Computed properties of Cd3WN4 (I-42m)

This crystal was modelled from Zn3WN4 (I-42m) by replacing Zn by Cd.

How was it computed?
The geometry is from r2SCAN (VASP, 520 eV cutoff) under symmetry constraints. Single-point runs followed with the hybrid HSE06 (VASP).

Computing times, on virtual CPUs of a shared Intel Xeon server
Method | k-points | One run
r2SCAN (VASP) | 10×10×10 | 4.1 min on 8 CPUs
LC-ωPBE (VASP) | 4×4×4 | 27 min on 16 CPUs
HSE06 (VASP) | 6×6×6 | 1.8 h on 16 CPUs
One run is the wall time to compute the 8-atom cell from scratch, at fixed geometry with those k-points, plus any analysis of its bands, orbitals and charges, which differs between methods. Semilocal runs correct the energies, forces and stresses of LC-ωPBE (VASP) for a coarse k-mesh, and a single run's time leaves them out.

Spin-orbit coupling is left out of the gap, though the crystal holds W. A mobility here is the drift mobility that phonons alone allow, with no impurities, defects or alloy disorder; a Hall mobility can be 0.6 to 2 times that. It is from the Boltzmann equation at the r2SCAN geometry, with bands fitted to a separate HSE06 run and spin–orbit coupling added. The phonons and couplings are PBEsol's, as the program for them takes no meta-GGA. The phonons are adjusted to match the speeds of sound and zone-centre vibrations of r2SCAN (VASP), and PBEsol's permittivity is lowered by a rule tuned to measured ones. In tests with r2SCAN the mobility was 0.7 to 1.2 times the highest measured one for the purest crystals (Si, Ge, GaAs and InP). Across 33 crystals this ratio was typically 1.3, as it was with PBEsol, and between 0.8 and 5 in four cases out of five. A change of under about 10% can be numerical.

Where are the atoms?
The crystal is tetragonal (I-42m). Its primitive cell in POSCAR format:
Cd3WN4
1.0
-2.508 2.508 4.9015
2.508 -2.508 4.9015
2.508 2.508 -4.9015
N Cd W
4 3 1
Direct
0.1731 0.6064 0
0.3936 0.3936 0.5667
0.6064 0.1731 0
0.8269 0.8269 0.4333
0 0 0
0.25 0.75 0.5
0.75 0.25 0.5
0.5 0.5 0

What is known of its stability?
At 0 K, r2SCAN finds no imaginary vibration at the zone centre.

What does the calculation predict?
Property | Method and value
Band gap (eV) | r2SCAN gives 1.30, HSE06 gives 2.05
Formation energy (eV/atom) | r2SCAN gives −0.113
Volume per atom (Å³) | r2SCAN gives 15.42
Electron mobility at 300 K (mean over directions), in cm²/(V s) | r2SCAN gives 55.2

In r2SCAN the gap is indirect; the valence edge is mainly N p; the conduction edge is mainly N s and Cd s. LC-ωPBE typically makes a semiconductor's gap 4.5 eV too wide. The hybrid LC-ωPBE in the program VASP disagrees on the band gap, giving 7.16 eV.